Hf4NiAs (P4/mcc)

Hf4NiAs was built from Hf4NiP (P4/mcc) by replacing P by As.

Method
r2SCAN: meta-GGA DFT, gave the structure
HSE06: hybrid DFT, relaxed for itself
PBEsol: plane-wave DFT, relaxed for itself
SevenNet-0: machine-learned potential, relaxed for itself

Computing times, on virtual CPUs of a shared AMD EPYC server
Method | k-points | One run
r2SCAN | 5×5×6 | 81 s on 1 CPU
PBEsol | 5×5×6 | 54 s on 1 CPU
r2SCAN (second run) | 5×5×6 | 56 s on 1 CPU
HSE06 | 5×5×6 | 2.5 min on 12 CPUs
SevenNet-0 | n/a | under 1 s on 1 CPU
PBEsol+DMFT (w2dynamics) | 6×6×6 | not given
One run is the wall time to compute the 12-atom cell from scratch, at fixed geometry with those k-points, plus any analysis of its bands, orbitals and charges, which differs between methods. DMFT's k-points and times are for primitive cells, which can have fewer atoms, and one run covers its bands and all the iterations of its loop.

The properties listed below are for a state with no moment on Ni. HSE06 tends to make a metal's bands too wide and its moments too large, so a GGA is often nearer to measurement. The density of states is a broadened average over interpolated bands, and can be 20% or more from the value at the Fermi level itself.

Structure
The crystal is tetragonal, P4/mcc (No. 124), with a = 6.435 Å, c = 5.366 Å. Its sites are As 2c (1/2, 1/2, 1/4); Ni 2a (0, 0, 1/4); Hf 8m (0.152, 0.332, 0).

Properties
Property | r2SCAN | HSE06 | PBEsol | SevenNet-0
Formation energy (eV/atom) | −0.589 | −0.579 | −0.583 | −0.624
Volume per atom (Å³) | 18.52 | 18.63 | 18.08 | 18.52
Bulk modulus (GPa) | n/a | n/a | 142 | 142
Density of states within 0.4 eV of E_F (states/eV per atom) | 0.78 | 0.57 | 0.84 | n/a
Shear modulus (GPa) | n/a | n/a | 59 | 37
Debye temperature from elasticity (K) | n/a | n/a | 272 | 218
Highest phonon at Γ (cm⁻¹) | n/a | n/a | 258 | 288

It has no band gap in r2SCAN, and the states at the Fermi level are mainly Hf d. It has none in HSE06 either. Dynamical mean-field theory (PBEsol+DMFT in w2dynamics; U = 8.5 eV and J = 0.93 eV on Ni d; a static U of 2 eV on As p) describes the paramagnet at 600 K. Such results depend on U and J, and some true Mott insulators stay metals. The paramagnet is a Fermi liquid. It has a mass enhancement of 1.1 and no large unscreened d moment.

Stability
At 0 K, PBEsol finds no imaginary vibration at the zone centre.